Trigonal CuRuSeTe from first principles

CuRuSeTe was modelled from CuFeSeTe (R3m; itself made from MnSe by substitution) by replacing Fe by Ru.

VASP relaxed the cell in PBEsol, with PBE PAW potentials (Cu, Se, Ru_pv, Te), a 500 eV cutoff, Gaussian smearing of 0.1 eV. A copy was also relaxed with the machine-learned potential PET-OMat-S.

Computing times, on virtual CPUs of a shared server
Method | k-points | One run
PBEsol (VASP) | 12×12×12 | 2.7 min on 1 CPU
PET-OMat-S | n/a | under 1 s on 1 CPU
One run is the wall time to compute the 4-atom cell from scratch, at fixed geometry with those k-points, plus any analysis of its bands, orbitals and charges, which differs between methods.

A machine-learned potential finds that this structure, once disturbed, distorts and gains at least 189 meV per atom. The density of states is a broadened average over interpolated bands, and can be 20% or more from the value at the Fermi level itself. The Fermi velocity is from interpolated bands, which at times puts it 10 to 20% too low.

{"space_group": "R3m (No. 160, hexagonal axes)", "abc_angstrom": [3.689, 3.689, 18.368], "angles": [90, 90, 120], "sites": [["Ru", "3a", 0, 0, 0.9867], ["Cu", "3a", 0, 0, 0.5089], ["Se", "3a", 0, 0, 0.2555], ["Te", "3a", 0, 0, 0.7488]]}

At 0 K, PET-OMat-S finds almost no stiffness against one strain. In PBEsol it is unstable against its elements.

Property | Method and value
Formation energy (eV/atom) | PBEsol gives 0.094, PET-OMat-S gives 0.121
Volume per atom (Å³) | PBEsol gives 18.04, PET-OMat-S gives 18.99
Density of states at E_F (states/eV per atom) | PBEsol gives 0.49
Mean Fermi velocity (10⁵ m/s) | PBEsol gives 4.2

It has no band gap in PBEsol.